Relaxed structures: LiSO3F

In LiSO3F, one Li atom in 8 was replaced by Na or Ni. All runs used one cell of 48 atoms, in which the atoms and the lattice relaxed.

LiSO3F (C2/m), relaxed in r2SCAN+rVV10:
{"group": "C2/m", "cell": {"a": 8.435, "b": 7.459, "c": 4.649, "beta": 92.4}, "sites": [["F", "4i", 0.2162, 0.5, 0.368], ["Li", "4g", 0, 0.1928, 0], ["O", "4i", 0.1248, 0, 0.1992], ["O", "8j", 0.1267, 0.3361, 0.7642], ["S", "4i", 0.2085, 0.5, 0.7052]]}

LiSO3F (C2/m), relaxed in rVV10:
{"group": "C2/m", "cell": {"a": 8.483, "b": 7.543, "c": 4.749, "beta": 92.05}, "sites": [["F", "4i", 0.2196, 0.5, 0.3714], ["Li", "4g", 0, 0.193, 0], ["O", "4i", 0.124, 0, 0.1933], ["O", "8j", 0.1257, 0.3356, 0.7656], ["S", "4i", 0.2084, 0.5, 0.7102]]}

Na substituting for Li in LiSO3F (C2/m), 1 in 8, relaxed in r2SCAN+rVV10:
{"group": "C2", "cell": {"a": 9.342, "b": 15.26, "c": 9.517, "beta": 118.23}, "sites": [["F", "4c", 0.0564, 0.7688, 0.2587], ["F", "4c", 0.0711, 0.245, 0.2768], ["F", "4c", 0.1601, 0, 0.2007], ["F", "4c", 0.1819, 0.5053, 0.232], ["Li", "2b", 0, 0.406, 0.5], ["Li", "2b", 0, 0.5964, 0.5], ["Li", "2b", 0, 0.8916, 0.5], ["Li", "4c", 0.2357, 0.3447, 0.9954], ["Li", "4c", 0.2495, 0.1525, 0.9919], ["Na", "2b", 0, 0.0944, 0.5], ["O", "4c", 0.0334, 0.5017, 0.3761], ["O", "4c", 0.0471, 0.9783, 0.3746], ["O", "4c", 0.0551, 0.4183, 0.868], ["O", "4c", 0.0713, 0.5786, 0.8766], ["O", "4c", 0.0728, 0.0812, 0.8439], ["O", "4c", 0.0899, 0.9238, 0.8979], ["O", "4c", 0.1836, 0.6653, 0.6349], ["O", "4c", 0.186, 0.8256, 0.6343], ["O", "4c", 0.1868, 0.3386, 0.6356], ["O", "4c", 0.2022, 0.2456, 0.1156], ["O", "4c", 0.2104, 0.1795, 0.6265], ["O", "4c", 0.2108, 0.7532, 0.121], ["S", "4c", 0.0046, 0.5006, 0.2118], ["S", "4c", 0.0048, 0.9949, 0.793], ["S", "4c", 0.2349, 0.7591, 0.2837], ["S", "4c", 0.2427, 0.2453, 0.2836]]}

Na substituting for Li in LiSO3F (C2/m), 1 in 8, relaxed in rVV10:
{"group": "C2", "cell": {"a": 9.551, "b": 15.45, "c": 9.643, "beta": 119.24}, "sites": [["F", "4c", 0.0564, 0.7692, 0.2555], ["F", "4c", 0.0697, 0.2445, 0.2686], ["F", "4c", 0.1574, 0.0009, 0.202], ["F", "4c", 0.1851, 0.506, 0.2398], ["Li", "2b", 0, 0.4069, 0.5], ["Li", "2b", 0, 0.5967, 0.5], ["Li", "2b", 0, 0.8905, 0.5], ["Li", "4c", 0.2342, 0.3442, 0.9923], ["Li", "4c", 0.2492, 0.6524, 0.0095], ["Na", "2b", 0, 0.0931, 0.5], ["O", "4c", 0.0312, 0.5022, 0.3774], ["O", "4c", 0.0458, 0.9765, 0.3759], ["O", "4c", 0.0538, 0.4186, 0.8682], ["O", "4c", 0.0702, 0.5792, 0.8772], ["O", "4c", 0.0772, 0.0807, 0.8423], ["O", "4c", 0.0934, 0.9236, 0.9008], ["O", "4c", 0.1828, 0.6648, 0.6357], ["O", "4c", 0.1855, 0.8254, 0.6355], ["O", "4c", 0.1859, 0.34, 0.6339], ["O", "4c", 0.2049, 0.2452, 0.1123], ["O", "4c", 0.2073, 0.1807, 0.6209], ["O", "4c", 0.2144, 0.7527, 0.1231], ["S", "4c", 0.004, 0.501, 0.2129], ["S", "4c", 0.0089, 0.9942, 0.793], ["S", "4c", 0.2381, 0.7596, 0.2862], ["S", "4c", 0.2446, 0.2449, 0.281]]}

Ni substituting for Li in LiSO3F (C2/m), 1 in 8, spin-polarized, relaxed in r2SCAN+rVV10:
{"group": "C2", "cell": {"a": 9.286, "b": 14.972, "c": 9.52, "beta": 115.21}, "sites": [["F", "4c", 0.0778, 0.755, 0.2791], ["F", "4c", 0.0806, 0.2477, 0.2959], ["F", "4c", 0.1634, 0, 0.2193], ["F", "4c", 0.168, 0.5011, 0.2105], ["Li", "2b", 0, 0.4021, 0.5], ["Li", "2b", 0, 0.5954, 0.5], ["Li", "2b", 0, 0.8993, 0.5], ["Li", "4c", 0.2425, 0.3469, 0.0049], ["Li", "4c", 0.2482, 0.6544, 0.9954], ["Ni", "2b", 0, 0.0992, 0.5], ["O", "4c", 0.0046, 0.9943, 0.3592], ["O", "4c", 0.0309, 0.4989, 0.3711], ["O", "4c", 0.069, 0.4176, 0.8726], ["O", "4c", 0.0734, 0.581, 0.8719], ["O", "4c", 0.0761, 0.0824, 0.8766], ["O", "4c", 0.0779, 0.9191, 0.8881], ["O", "4c", 0.1778, 0.3329, 0.6334], ["O", "4c", 0.1782, 0.6672, 0.6229], ["O", "4c", 0.1813, 0.8305, 0.6232], ["O", "4c", 0.1875, 0.1693, 0.6422], ["O", "4c", 0.2154, 0.2489, 0.1334], ["O", "4c", 0.2155, 0.7545, 0.1189], ["S", "4c", 0.0026, 0.4995, 0.7931], ["S", "4c", 0.0136, 0.9991, 0.8008], ["S", "4c", 0.249, 0.7532, 0.283], ["S", "4c", 0.2492, 0.7485, 0.7019]]}

Ni substituting for Li in LiSO3F (C2/m), 1 in 8, spin-polarized, relaxed in rVV10:
{"group": "C2", "cell": {"a": 9.498, "b": 15.114, "c": 9.631, "beta": 115.8}, "sites": [["F", "4c", 0.0761, 0.7566, 0.2741], ["F", "4c", 0.0816, 0.2473, 0.294], ["F", "4c", 0.1633, 0.0006, 0.2229], ["F", "4c", 0.1672, 0.5003, 0.2131], ["Li", "2b", 0, 0.4013, 0.5], ["Li", "2b", 0, 0.595, 0.5], ["Li", "2b", 0, 0.8997, 0.5], ["Li", "4c", 0.2435, 0.347, 0.0056], ["Li", "4c", 0.2477, 0.6543, 0.994], ["Ni", "2b", 0, 0.1011, 0.5], ["O", "4c", 0.0011, 0.9951, 0.3589], ["O", "4c", 0.0282, 0.4984, 0.3717], ["O", "4c", 0.071, 0.417, 0.874], ["O", "4c", 0.0741, 0.5813, 0.8724], ["O", "4c", 0.0769, 0.0834, 0.8785], ["O", "4c", 0.0785, 0.9192, 0.8895], ["O", "4c", 0.1761, 0.3325, 0.6329], ["O", "4c", 0.1763, 0.6667, 0.6219], ["O", "4c", 0.1799, 0.8308, 0.6209], ["O", "4c", 0.1912, 0.1678, 0.6424], ["O", "4c", 0.2176, 0.7539, 0.1173], ["O", "4c", 0.2183, 0.2493, 0.1334], ["S", "4c", 0.0052, 0.4992, 0.7932], ["S", "4c", 0.0161, 0.9996, 0.8015], ["S", "4c", 0.2462, 0.7485, 0.7011], ["S", "4c", 0.2499, 0.7528, 0.282]]}
